Np4SO3 (Pm-3m)

Np4SO3 was derived from NpS (Fm-3m) by replacing 75% of the S by O in an ordered pattern.

How was it computed?
We optimised the atoms and lattice with plane-wave PBEsol, keeping the symmetry. For comparison we relaxed it with LDA+U (the DFT code; an effective U of 4 eV on Np f (orthogonalised atomic orbitals)).

Computing times, on virtual CPUs of a shared AMD EPYC server
Method | k-points | One run
PBEsol | 8×8×8 | 78 s on 1 CPU
LDA+U | 8×8×8 | 75 s on 1 CPU
r2SCAN | 8×8×8 | 88 s on 1 CPU
HSE06 | 7×7×7 | 87 s on 16 CPUs
One run is the wall time to compute the 8-atom cell from scratch, at fixed geometry with those k-points, plus any analysis of its bands, orbitals and charges, which differs between methods.

The formation energy's elemental references include the S8 molecule. In compounds of U, Np and Pu the orbital moment opposes the spin and is usually the larger, so a spin moment doesn't compare with a measured moment. A false metallic state tends to favour parallel spins. Real UO2, for one, is an antiferromagnet, and NpO2 and PuO2 have no ordered moment. Spin-orbit coupling is left out of the properties listed below, though it is strong in a 5f shell. PBEsol: Without a Hubbard U, the 5f levels lie too near the Fermi level, and PBEsol's volumes for magnetic 5f compounds are typically 4 to 5% below the measured ones. LDA+U: A partly filled 5f shell can settle in one of several states, which need not be the lowest, nor the same in every cell. Bulk Np4SO3 was computed with parallel spins. At its relaxed geometry under PBEsol, the lower of two antiparallel starts ends about 25 meV per magnetic atom higher, and no other order was tried.

Where are the atoms?
The crystal is cubic (Pm-3m). Its primitive cell in extended XYZ format, in Å:
8
Lattice="-3.5085 3.5085 0 3.5085 3.5085 0 0 0 -4.9618" pbc="T T T"
O 0 3.508 -2.481
O -1.754 1.754 0
O 1.754 1.754 0
S 0 0 -2.481
Np 0 0 0
Np 1.754 1.754 -2.481
Np -1.754 1.754 -2.481
Np 0 3.508 0

What does the calculation predict?
Property | PBEsol | LDA+U
Formation energy (eV/atom) | −1.736 | n/a
Spin moment per atom (μB) | 1.67 | 2.11
Volume per atom (Å³) | 15.27 | n/a
Bulk modulus (GPa) | 162 | n/a

The machine-learned potential SevenNet-l3i5 disagrees on the volume per atom, giving 17.85 Å³.

What is known of its stability?
At 0 K, PBEsol finds no imaginary vibration at the zone centre, though the machine-learned potential SevenNet-l3i5 finds it unstable, with imaginary vibration at the zone centre (down to 310i cm⁻¹). Its PBEsol energy of mixing from NpS and NpO in the Fm-3m structure is +168 meV/atom.